Monoclinic NaAlS2 from first principles

NaAlS2 was modelled from InAlSe2 (C2/c) by replacing Se by S, then replacing In by Na.

We optimised the atoms and lattice with plane-wave r2SCAN in our DFT code, keeping the symmetry. For comparison we relaxed it with the hybrid HSE06 (our DFT code), PBEsol (our DFT code) and the machine-learned potential MACE-MPA-0.

Computing times, on virtual CPUs of a shared Intel Xeon server
Method | k-points | One run
r2SCAN (our DFT code) | 4×4×5 | 62 s on 1 CPU
r2SCAN (VASP) | 4×4×5 | not given
PBEsol (our DFT code) | 4×4×5 | 29 s on 1 CPU
SCAN (GPAW) | 4×4×5 | not given
v2-sregTM (VASP) | 4×4×5 | not given
HSE06 (our DFT code) | 4×4×5 | 1.8 min on 2 CPUs
DD-RSH-CAM (our DFT code) | 3×3×3 | 82 s on 1 CPU
MACE-MPA-0 | n/a | under 1 s on 1 CPU
One run is the wall time to compute the 8-atom cell from scratch, at fixed geometry with those k-points, plus any analysis of its bands, orbitals and charges, which differs between methods. One run of DD-RSH-CAM (our DFT code) leaves out the run for its permittivity.

The cell's proportions changed by 30% as it relaxed. The formation energy's elemental references include the S8 molecule.

The crystal is monoclinic (C2/c). Its primitive cell in JSON:
{"lattice_angstrom": [[4.7986, -4.4236, -0.4991], [4.7986, 4.4236, -0.4991], [-3.8361, 0.0, 4.5474]], "species": ["Al", "Al", "S", "S", "S", "S", "Na", "Na"], "fractional": [[0.4863, 0.5137, 0.25], [0.5137, 0.4863, 0.75], [0.8179, 0.5655, 0.7093], [0.1821, 0.4345, 0.2907], [0.4345, 0.1821, 0.7907], [0.5655, 0.8179, 0.2093], [0.8851, 0.1149, 0.25], [0.1149, 0.8851, 0.75]]}

Al has 4 S at 2.26 to 2.27 Å.

At 0 K, r2SCAN finds no imaginary vibration at the zone centre.

Property | r2SCAN | HSE06 | PBEsol | MACE-MPA-0
Band gap (eV) | 4.18 | 4.52 | 3.37 | n/a
Formation energy (eV/atom) | −1.414 | −1.332 | −1.203 | −1.199
Volume per atom (Å³) | 22.01 | 22.66 | 21.31 | 22.38
Mean static permittivity | n/a | n/a | 8.3 | n/a
Bulk modulus (GPa) | n/a | n/a | 24 | 26
Harmonic-mean electron mass (m_e) | 0.304 | n/a | 0.273 | n/a

In r2SCAN the gap is nearly direct; the valence edge is mainly S p; the conduction edge is mainly Na s and S s.